Relaxed structures: Mg2Zn3STe4

Films of Mg2Zn3STe4 with (11-20) faces were cut to different thicknesses. Each has the bulk's composition, and bare surfaces. Indices refer to the conventional cell of the ordered crystal (R3m). The in-plane lattice was held at the bulk's, and all atoms relaxed.

Mg2Zn3STe4 (R3m), relaxed in PBEsol (VASP):
{"group": "R3m", "cell": {"a": 4.283, "c": 52.526}, "sites": [["Mg", "3a", 0, 0, 0.0954], ["Mg", "3a", 0, 0, 0.7037], ["S", "3a", 0, 0, 0.0489], ["Te", "3a", 0, 0, 0.2503], ["Te", "3a", 0, 0, 0.4502], ["Te", "3a", 0, 0, 0.6505], ["Te", "3a", 0, 0, 0.8502], ["Zn", "3a", 0, 0, 0.3003], ["Zn", "3a", 0, 0, 0.5002], ["Zn", "3a", 0, 0, 0.9003]]}

Mg2Zn3STe4 (R3m), relaxed in LDA (SIESTA):
{"group": "R3m", "cell": {"a": 4.277, "c": 52.313}, "sites": [["Mg", "3a", 0, 0, 0.0955], ["Mg", "3a", 0, 0, 0.7037], ["S", "3a", 0, 0, 0.0488], ["Te", "3a", 0, 0, 0.2504], ["Te", "3a", 0, 0, 0.4499], ["Te", "3a", 0, 0, 0.6507], ["Te", "3a", 0, 0, 0.8501], ["Zn", "3a", 0, 0, 0.3006], ["Zn", "3a", 0, 0, 0.5], ["Zn", "3a", 0, 0, 0.9003]]}

The (11-20) surface of Mg2Zn3STe4 (R3m), 4.3 Å film, relaxed in r2SCAN (VASP):
20
Lattice="17.7756 -0.0004 0 -1.0429 7.385 0 0 0 15.1414" pbc="T T F"
Te 11.257 0.563 6.084
Te 4.071 2.006 6.246
Te 7.186 4.933 6.255
Te -0.096 6.443 6.266
S 14.406 3.539 6.721
Zn 1.783 1.319 7.238
Zn 4.883 4.265 7.235
Zn 7.985 7.225 7.184
Mg 12.213 2.818 7.289
Mg 15.27 5.66 7.333
Mg 15.792 1.967 7.808
Zn 5.405 0.573 7.907
Zn 1.261 5.012 7.903
Mg 11.691 6.511 7.853
Zn 8.507 3.532 7.958
S 13.885 7.231 8.42
Te 7.707 1.24 8.886
Te 0.425 2.75 8.876
Te 3.549 5.698 8.895
Te 10.736 4.255 9.058

The (11-20) surface of Mg2Zn3STe4 (R3m), 4.3 Å film, relaxed in PBEsol (VASP):
20
Lattice="17.6824 0 0 -1.0373 7.345 0 0 0 15.1414" pbc="T T F"
Te 11.198 0.526 6.065
Te 4.047 1.997 6.253
Te 7.155 4.889 6.257
Te -0.112 6.469 6.262
S 14.33 3.521 6.668
Zn 7.952 7.165 7.192
Zn 1.76 1.368 7.254
Mg 12.155 2.77 7.297
Zn 4.867 4.233 7.25
Mg 15.195 5.623 7.366
Mg 15.713 1.951 7.776
Mg 11.636 6.443 7.844
Zn 5.385 0.561 7.891
Zn 8.47 3.493 7.949
Zn 1.241 5.04 7.887
S 13.811 7.193 8.473
Te 7.673 1.217 8.885
Te 0.407 2.796 8.879
Te 3.528 5.669 8.889
Te 10.68 4.199 9.077

The (11-20) surface of Mg2Zn3STe4 (R3m), 4.3 Å film, relaxed in LDA (SIESTA):
20
Lattice="17.6118 -0.0065 0 -1.0359 7.3349 0 0 0 15.1414" pbc="T T F"
Te 11.148 0.561 6.056
Te 4.028 1.991 6.232
Te 7.118 4.905 6.237
Te -0.117 6.413 6.252
S 14.257 3.54 6.646
Zn 7.921 7.17 7.217
Zn 1.764 1.309 7.269
Zn 4.851 4.218 7.271
Mg 12.114 2.751 7.365
Mg 15.133 5.621 7.418
Mg 15.651 1.953 7.724
Mg 11.596 6.418 7.776
Zn 5.369 0.55 7.87
Zn 8.439 3.502 7.925
Zn 1.246 4.977 7.873
S 13.739 7.207 8.495
Te 7.636 1.237 8.905
Te 0.401 2.746 8.889
Te 3.51 5.659 8.909
Te 10.63 4.228 9.086

The (11-20) surface of Mg2Zn3STe4 (R3m), 6.4 Å film, relaxed in r2SCAN (VASP):
30
Lattice="17.7756 -0.0004 0 -1.0429 7.385 0 0 0 17.2827" pbc="T T F"
Te 11.537 0.315 6.164
Te 4.21 1.839 6.314
Te 7.303 4.788 6.298
Te -0.044 6.301 6.309
S 14.551 3.458 6.645
Mg 12.272 2.855 6.763
Zn 8.08 7.171 6.923
Zn 1.776 1.287 6.958
Zn 4.871 4.247 6.96
Mg 15.131 5.748 6.971
Zn 5.1 0.904 8.641
Te 7.769 1.217 8.641
Mg 15.396 2.307 8.641
Te 0.405 2.724 8.641
Zn 8.154 3.88 8.641
Te 10.804 4.185 8.641
Zn 0.829 5.373 8.641
Te 3.505 5.677 8.641
Mg 11.535 6.86 8.641
S 14.005 7.161 8.641
Zn 1.776 1.287 10.325
Zn 4.871 4.247 10.323
Mg 15.131 5.748 10.311
Zn 8.08 7.171 10.36
Mg 12.272 2.855 10.52
S 14.551 3.458 10.638
Te 4.21 1.839 10.969
Te 7.303 4.788 10.985
Te -0.044 6.301 10.974
Te 11.537 0.315 11.118

The (11-20) surface of Mg2Zn3STe4 (R3m), 6.4 Å film, relaxed in PBEsol (VASP):
30
Lattice="17.6824 0 0 -1.0373 7.345 0 0 0 17.2827" pbc="T T F"
Te 11.466 0.298 6.156
Te 4.197 1.822 6.32
Te 7.266 4.762 6.31
Te -0.019 6.259 6.313
S 14.493 3.43 6.62
Mg 12.207 2.834 6.78
Zn 1.773 1.279 6.975
Zn 4.846 4.218 6.985
Mg 15.062 5.719 6.985
Zn 8.033 7.136 6.953
Zn 5.062 0.907 8.641
Te 7.712 1.225 8.641
Mg 15.308 2.307 8.641
Te 0.407 2.718 8.641
Zn 8.095 3.864 8.641
Te 10.726 4.172 8.641
Zn 0.82 5.345 8.641
Te 3.478 5.654 8.641
Mg 11.456 6.845 8.641
S 13.926 7.134 8.641
Zn 1.773 1.279 10.307
Zn 4.846 4.218 10.298
Mg 15.062 5.719 10.298
Zn 8.033 7.136 10.33
Mg 12.207 2.834 10.502
S 14.493 3.43 10.662
Te 4.197 1.822 10.963
Te 7.266 4.762 10.973
Te -0.019 6.259 10.969
Te 11.466 0.298 11.127

The (11-20) surface of Mg2Zn3STe4 (R3m), 6.4 Å film, relaxed in LDA (SIESTA):
30
Lattice="17.6118 -0.0065 0 -1.0359 7.3349 0 0 0 17.2827" pbc="T T F"
Te 11.454 0.287 6.156
Te 4.184 1.8 6.319
Te 7.245 4.744 6.307
Te -0.026 6.219 6.306
S 14.445 3.423 6.603
Mg 12.148 2.84 6.77
Zn 1.757 1.249 6.993
Zn 4.824 4.199 7.007
Mg 14.977 5.727 6.981
Zn 8.018 7.122 6.964
Zn 5.038 0.917 8.641
Te 7.686 1.232 8.641
Mg 15.234 2.324 8.641
Te 0.392 2.708 8.641
Zn 8.061 3.874 8.641
Te 10.688 4.177 8.641
Zn 0.791 5.336 8.641
Te 3.446 5.654 8.641
Mg 11.402 6.842 8.641
S 13.862 7.147 8.641
Zn 1.757 1.249 10.29
Zn 4.824 4.199 10.276
Mg 14.977 5.727 10.301
Zn 8.018 7.122 10.318
Mg 12.148 2.84 10.512
S 14.445 3.423 10.68
Te 4.184 1.8 10.964
Te 7.245 4.744 10.976
Te -0.026 6.219 10.976
Te 11.454 0.287 11.127

The (11-20) surface of Mg2Zn3STe4 (R3m), 8.6 Å film, relaxed in r2SCAN (VASP):
40
Lattice="17.7756 -0.0004 0 -1.0429 7.385 0 0 0 19.4241" pbc="T T F"
Te 11.511 0.338 6.037
Te 4.176 1.849 6.24
Te 7.327 4.8 6.255
Te -0.011 6.278 6.257
S 14.561 3.447 6.716
Mg 12.287 2.813 6.839
Zn 1.79 1.239 7.021
Zn 4.931 4.199 7.011
Zn 8.115 7.164 6.968
Mg 15.253 5.686 7.177
Mg 11.584 6.812 8.416
Zn 5.134 0.829 8.464
Zn 8.23 3.825 8.518
Zn 0.956 5.261 8.476
Mg 15.407 2.244 8.619
Te 7.768 1.197 8.652
Te 0.423 2.654 8.713
Te 10.863 4.168 8.71
Te 3.587 5.613 8.708
S 14.025 7.123 8.716
Te 11.385 0.475 10.715
Te 4.109 1.921 10.716
S 14.546 3.43 10.708
Te -0.098 6.346 10.711
Te 7.247 4.89 10.772
Mg 14.886 5.937 10.805
Zn 8.751 0.132 10.906
Zn 1.478 1.569 10.948
Mg 12.106 3.119 11.008
Zn 4.612 4.521 10.96
Mg 15.774 1.993 12.247
Zn 5.452 0.506 12.413
Zn 1.269 4.932 12.404
Zn 8.637 3.472 12.456
Mg 11.766 6.505 12.585
S 14.039 7.14 12.708
Te 7.849 1.107 13.169
Te 0.511 2.585 13.167
Te 3.654 5.541 13.184
Te 10.99 4.03 13.387

The (11-20) surface of Mg2Zn3STe4 (R3m), 8.6 Å film, relaxed in PBEsol (VASP):
40
Lattice="17.6824 0 0 -1.0373 7.345 0 0 0 19.4241" pbc="T T F"
Te 11.43 0.333 6.021
Te 4.148 1.836 6.259
Te 7.292 4.761 6.276
Te 0.015 6.241 6.263
S 14.496 3.421 6.688
Mg 12.216 2.793 6.876
Zn 8.07 7.117 6.998
Zn 1.78 1.225 7.07
Zn 4.913 4.162 7.059
Mg 15.199 5.644 7.22
Mg 11.516 6.788 8.394
Zn 5.102 0.835 8.472
Zn 8.181 3.795 8.529
Zn 0.96 5.243 8.48
Mg 15.319 2.242 8.612
Te 7.72 1.189 8.665
Te 0.423 2.655 8.738
Te 10.791 4.156 8.739
Te 3.57 5.594 8.725
S 13.951 7.094 8.731
Te 11.309 0.483 10.685
Te 4.089 1.921 10.699
S 14.469 3.421 10.694
Te -0.096 6.327 10.686
Te 7.201 4.862 10.759
Mg 14.801 5.914 10.812
Zn 8.7 0.123 10.895
Zn 1.479 1.57 10.944
Mg 12.035 3.115 11.03
Zn 4.583 4.508 10.952
Mg 15.718 1.972 12.204
Zn 5.431 0.489 12.366
Zn 8.588 3.444 12.426
Zn 1.262 4.897 12.354
Mg 11.698 6.465 12.548
S 13.977 7.093 12.737
Te 7.811 1.089 13.148
Te 0.534 2.569 13.161
Te 3.63 5.509 13.165
Te 10.911 4.005 13.403

The (11-20) surface of Mg2Zn3STe4 (R3m), 8.6 Å film, relaxed in LDA (SIESTA):
40
Lattice="17.6118 -0.0065 0 -1.0359 7.3349 0 0 0 19.4241" pbc="T T F"
Te 11.409 0.316 6.026
Te 4.12 1.837 6.252
Te 7.265 4.753 6.275
Te 0.006 6.22 6.251
S 14.444 3.404 6.659
Mg 12.156 2.784 6.888
Zn 8.056 7.099 7.038
Zn 1.766 1.203 7.114
Zn 4.893 4.149 7.107
Mg 15.138 5.626 7.249
Mg 11.479 6.764 8.384
Zn 5.075 0.841 8.451
Zn 8.156 3.801 8.521
Zn 0.937 5.239 8.467
Mg 15.251 2.231 8.589
Te 7.685 1.198 8.681
Te 0.403 2.658 8.76
Te 10.758 4.148 8.767
Te 3.539 5.598 8.754
S 13.898 7.082 8.762
Te 11.276 0.481 10.657
Te 4.057 1.931 10.67
S 14.416 3.415 10.662
Te 7.167 4.866 10.743
Te -0.115 6.326 10.664
Mg 14.734 5.899 10.835
Zn 8.674 0.134 10.904
Zn 1.455 1.571 10.957
Mg 11.997 3.097 11.04
Zn 4.557 4.509 10.973
Mg 15.656 1.958 12.175
Zn 5.411 0.482 12.317
Zn 1.248 4.871 12.31
Zn 8.574 3.432 12.386
Mg 11.638 6.451 12.536
S 13.926 7.072 12.765
Te 7.782 1.086 13.149
Te 0.524 2.553 13.173
Te 3.602 5.505 13.172
Te 10.891 3.984 13.399
